Ba3InCoO6 (R-3c)

The starting structure is that of Sr3InNiO6 (R-3c), with Ni replaced by Co, and Sr replaced by Ba.

VASP relaxed the atoms and the lattice in PBE+U, with PBE PAW potentials (O, Co, In_d, Ba_sv_GW), a 520 eV cutoff, Gaussian smearing of 0.05 eV, U = 3.32 eV on Co d and 3×3×3 k-points along the computed cell's own vectors. r2SCAN was run once at that geometry, with no U, from the same starting spins. The spins are collinear and spin–orbit coupling is left out, so no moment has an orbital part. An atom's moment is the part within a sphere round it, so the atoms' moments needn't add up to the cell's.

Computing times, on virtual CPUs of a shared server
Method | k-points | Work | Runs | Total CPU time
PBE+U (VASP) | 3×3×3 | 1 cell of 22 atoms, relaxed | 9 | 88 min
r2SCAN (VASP) | 3×3×3 | 1 cell of 22 atoms, fixed geometry | 1 | 24 min
A total includes any relaxation, mostly from another method's geometry, and further runs for band edges, spin states, other properties or references, whose cells and meshes can differ.

The PBE+U formation energy is against the pure elements, each relaxed by the same method but with no U on Co. It includes the fitted corrections of Wang et al. (2021) that the Materials Project uses: −0.687 eV for each O and −1.638 eV for each Co. In a test on known compounds, such values lay typically 0.05 eV per atom from measured enthalpies, and over 0.18 in one case of ten. It doesn't show whether the crystal is stable against other compounds.

The crystal is trigonal, R-3c (No. 167, hexagonal axes), with a = 10.194 Å, c = 11.399 Å. These and the sites are of the conventional cell, and the computed one has 22 atoms.

Element | Site | Position | Spin moment in PBE+U (μB) | Spin moment in r2SCAN (μB)
O | 36f | 0.1618, 0.1445, 0.1092 | 0.00 | 0.00
Co | 6b | 0, 0, 0 | 0.00 | 0.00
In | 6a | 0, 0, 1/4 | 0.00 | 0.00
Ba | 18e | 0, 0.6338, 1/4 | 0.00 | 0.00

Property | Method and value
Net spin moment of the 22-atom cell | PBE+U gives 0.00 μB, r2SCAN gives 0.01 μB
Formation energy | PBE+U gives −2.438 eV/atom
Volume | PBE+U gives 15.54 Å³ per atom

In PBE+U the state given has no atom with a moment of 0.1 μB or more, and a gap at the computed k-points. Its spins started with sizes of 0.6 μB on Co. The crystal was first relaxed from a start with parallel spins, and one other pattern of signs was then tried at that geometry. That ended with much the same moments as the first. An order that wasn't tried may lie lower. The same was done from high starting moments on Co, which ended 33 meV per atom higher, with up to 3.0 μB on Co. The relaxation kept the symmetry of the atoms and their starting spins. Any distortions of under 0.02 Å were then averaged out.